Relaxed structures: KLiTa2O6

In KLiTa2O6, a fraction x of the Ta atoms was replaced by Nb. Every composition used one cell of 10 atoms with 2 of these sites, and the atoms and the lattice relaxed.

KLiTaNbO6 (R3), unstable to distortion according to a learned potential, relaxed in r2SCAN:
{"group": "R3", "cell": {"a": 5.543, "c": 13.949}, "sites": [["K", "3a", 0, 0, 0.7455], ["Li", "3a", 0, 0, 0.2964], ["Nb", "3a", 0, 0, 0.997], ["O", "9b", 0.1092, 0.7758, 0.5695], ["O", "9b", 0.1474, 0.3431, 0.0651], ["Ta", "3a", 0, 0, 0.5008]]}
